Orthorhombic Zr3Al4 from first principles

This crystal was derived from Zr3B4 (Immm) by replacing B by Al.

Method
We optimised the atoms and lattice with plane-wave r2SCAN in VASP, keeping the symmetry. For comparison we relaxed it with PBEsol (VASP), the machine-learned potential PET-OMat-S and SOGGA11 (VASP).

Computing times, on virtual CPUs of a shared Intel Xeon server
Method | k-points | One run
r2SCAN (VASP) | 10×10×10 | 3.4 min on 8 CPUs
PBEsol (VASP) | 10×10×10 | 2.3 min on 4 CPUs
SOGGA11 (VASP) | 10×10×10 | 2.7 min on 4 CPUs
PET-OMat-S | n/a | under 1 s on 1 CPU
One run is the wall time to compute the 7-atom cell from scratch, at fixed geometry with those k-points, plus any analysis of its bands, orbitals and charges, which differs between methods.

The cell's proportions changed by 46% as it relaxed. SOGGA11 is a GGA of the Minnesota family, which keeps the gradient expansion to second order and was otherwise fitted to molecules. The density of states is a broadened average over interpolated bands, and can be 20% or more from the value at the Fermi level itself.

Structure
The crystal is orthorhombic (Immm). Its primitive cell in JSON:
{"lattice_angstrom": [[-4.3277, 0.0, 0.0], [0.0, 3.2916, 0.0], [2.1639, -1.6458, -9.2851]], "species": ["Al", "Al", "Al", "Al", "Zr", "Zr", "Zr"], "fractional": [[0.5677, 0.5677, 0.1354], [0.4323, 0.4323, 0.8646], [0.1438, 0.6438, 0.2876], [0.8562, 0.3562, 0.7124], [0.0, 0.0, 0.0], [0.3017, 0.8017, 0.6034], [0.6983, 0.1983, 0.3966]]}

Stability
At 0 K, PET-OMat-S finds it unstable, with imaginary vibration in a supercell of 56 atoms (down to 41i cm⁻¹).

Properties
Method | Formation energy (eV/atom) | Volume per atom (Å³) | Bulk modulus (GPa) | Density of states at E_F (states/eV per atom)
r2SCAN | −0.537 | 18.90 | n/a | 0.38
PBEsol | −0.485 | 18.58 | n/a | 0.43
PET-OMat-S | −0.466 | 19.11 | 104 | n/a
SOGGA11 | −0.495 | 19.42 | n/a | 0.43

It has no band gap in r2SCAN, and the states at the Fermi level are mainly Zr d.